Relaxed structures: GaAlN2

Biaxial strain was applied to GaAlN2 in the (001) plane. Positive strain is tensile. The atoms and the rest of the lattice relaxed, so that the only stress is the imposed one.

GaAlN2 (P4/mmm), relaxed in PBE+D3 (VASP):
{"group": "P4/mmm", "cell": {"a": 2.936, "c": 4.155}, "sites": [["Al", "1c", 0.5, 0.5, 0], ["Ga", "1b", 0, 0, 0.5], ["N", "1a", 0, 0, 0], ["N", "1d", 0.5, 0.5, 0.5]]}

GaAlN2 (P4/mmm), relaxed in PBEsol+D3 (SIESTA):
{"group": "P4/mmm", "cell": {"a": 2.928, "c": 4.143}, "sites": [["Al", "1c", 0.5, 0.5, 0], ["Ga", "1b", 0, 0, 0.5], ["N", "1a", 0, 0, 0], ["N", "1d", 0.5, 0.5, 0.5]]}

GaAlN2 (P4/mmm), -2.4% biaxial strain in the (001) plane, relaxed in PBEsol (Quantum ESPRESSO):
{"group": "P4/mmm", "cell": {"a": 2.856, "c": 4.233}, "sites": [["Al", "1c", 0.5, 0.5, 0], ["Ga", "1b", 0, 0, 0.5], ["N", "1a", 0, 0, 0], ["N", "1d", 0.5, 0.5, 0.5]]}

GaAlN2 (P4/mmm), -2.4% biaxial strain in the (001) plane, relaxed in PBE+D3 (VASP):
{"group": "P4/mmm", "cell": {"a": 2.866, "c": 4.249}, "sites": [["Al", "1c", 0.5, 0.5, 0], ["Ga", "1b", 0, 0, 0.5], ["N", "1a", 0, 0, 0], ["N", "1d", 0.5, 0.5, 0.5]]}

GaAlN2 (P4/mmm), -2.4% biaxial strain in the (001) plane, relaxed in PBEsol+D3 (SIESTA):
{"group": "P4/mmm", "cell": {"a": 2.857, "c": 4.226}, "sites": [["Al", "1c", 0.5, 0.5, 0], ["Ga", "1b", 0, 0, 0.5], ["N", "1a", 0, 0, 0], ["N", "1d", 0.5, 0.5, 0.5]]}

GaAlN2 (P4/mmm), -1.2% biaxial strain in the (001) plane, relaxed in PBEsol (Quantum ESPRESSO):
{"group": "P4/mmm", "cell": {"a": 2.891, "c": 4.186}, "sites": [["Al", "1c", 0.5, 0.5, 0], ["Ga", "1b", 0, 0, 0.5], ["N", "1a", 0, 0, 0], ["N", "1d", 0.5, 0.5, 0.5]]}

GaAlN2 (P4/mmm), -1.2% biaxial strain in the (001) plane, relaxed in PBE+D3 (VASP):
{"group": "P4/mmm", "cell": {"a": 2.901, "c": 4.2}, "sites": [["Al", "1c", 0.5, 0.5, 0], ["Ga", "1b", 0, 0, 0.5], ["N", "1a", 0, 0, 0], ["N", "1d", 0.5, 0.5, 0.5]]}

GaAlN2 (P4/mmm), -1.2% biaxial strain in the (001) plane, relaxed in PBEsol+D3 (SIESTA):
{"group": "P4/mmm", "cell": {"a": 2.893, "c": 4.183}, "sites": [["Al", "1c", 0.5, 0.5, 0], ["Ga", "1b", 0, 0, 0.5], ["N", "1a", 0, 0, 0], ["N", "1d", 0.5, 0.5, 0.5]]}

GaAlN2 (P4/mmm), +1.2% biaxial strain in the (001) plane, relaxed in PBEsol (Quantum ESPRESSO):
{"group": "P4/mmm", "cell": {"a": 2.961, "c": 4.101}, "sites": [["Al", "1c", 0.5, 0.5, 0], ["Ga", "1b", 0, 0, 0.5], ["N", "1a", 0, 0, 0], ["N", "1d", 0.5, 0.5, 0.5]]}

GaAlN2 (P4/mmm), +1.2% biaxial strain in the (001) plane, relaxed in PBE+D3 (VASP):
{"group": "P4/mmm", "cell": {"a": 2.971, "c": 4.113}, "sites": [["Al", "1c", 0.5, 0.5, 0], ["Ga", "1b", 0, 0, 0.5], ["N", "1a", 0, 0, 0], ["N", "1d", 0.5, 0.5, 0.5]]}

GaAlN2 (P4/mmm), +1.2% biaxial strain in the (001) plane, relaxed in PBEsol+D3 (SIESTA):
{"group": "P4/mmm", "cell": {"a": 2.963, "c": 4.105}, "sites": [["Al", "1c", 0.5, 0.5, 0], ["Ga", "1b", 0, 0, 0.5], ["N", "1a", 0, 0, 0], ["N", "1d", 0.5, 0.5, 0.5]]}

GaAlN2 (P4/mmm), +2.4% biaxial strain in the (001) plane, relaxed in PBEsol (Quantum ESPRESSO):
{"group": "P4/mmm", "cell": {"a": 2.996, "c": 4.062}, "sites": [["Al", "1c", 0.5, 0.5, 0], ["Ga", "1b", 0, 0, 0.5], ["N", "1a", 0, 0, 0], ["N", "1d", 0.5, 0.5, 0.5]]}

GaAlN2 (P4/mmm), +2.4% biaxial strain in the (001) plane, relaxed in PBE+D3 (VASP):
{"group": "P4/mmm", "cell": {"a": 3.006, "c": 4.073}, "sites": [["Al", "1c", 0.5, 0.5, 0], ["Ga", "1b", 0, 0, 0.5], ["N", "1a", 0, 0, 0], ["N", "1d", 0.5, 0.5, 0.5]]}

GaAlN2 (P4/mmm), +2.4% biaxial strain in the (001) plane, relaxed in PBEsol+D3 (SIESTA):
{"group": "P4/mmm", "cell": {"a": 2.998, "c": 4.07}, "sites": [["Al", "1c", 0.5, 0.5, 0], ["Ga", "1b", 0, 0, 0.5], ["N", "1a", 0, 0, 0], ["N", "1d", 0.5, 0.5, 0.5]]}

GaAlN2 (P4/mmm), +2.4% biaxial strain in the (001) plane, other dimensions held, relaxed in PBEsol (Quantum ESPRESSO):
{"group": "P4/mmm", "cell": {"a": 2.996, "c": 4.142}, "sites": [["Al", "1c", 0.5, 0.5, 0], ["Ga", "1b", 0, 0, 0.5], ["N", "1a", 0, 0, 0], ["N", "1d", 0.5, 0.5, 0.5]]}

GaAlN2 (P4/mmm), +2.4% biaxial strain in the (001) plane, other dimensions held, relaxed in PBE+D3 (VASP):
{"group": "P4/mmm", "cell": {"a": 3.006, "c": 4.155}, "sites": [["Al", "1c", 0.5, 0.5, 0], ["Ga", "1b", 0, 0, 0.5], ["N", "1a", 0, 0, 0], ["N", "1d", 0.5, 0.5, 0.5]]}

GaAlN2 (P4/mmm), +2.4% biaxial strain in the (001) plane, other dimensions held, relaxed in PBEsol+D3 (SIESTA):
{"group": "P4/mmm", "cell": {"a": 2.998, "c": 4.143}, "sites": [["Al", "1c", 0.5, 0.5, 0], ["Ga", "1b", 0, 0, 0.5], ["N", "1a", 0, 0, 0], ["N", "1d", 0.5, 0.5, 0.5]]}
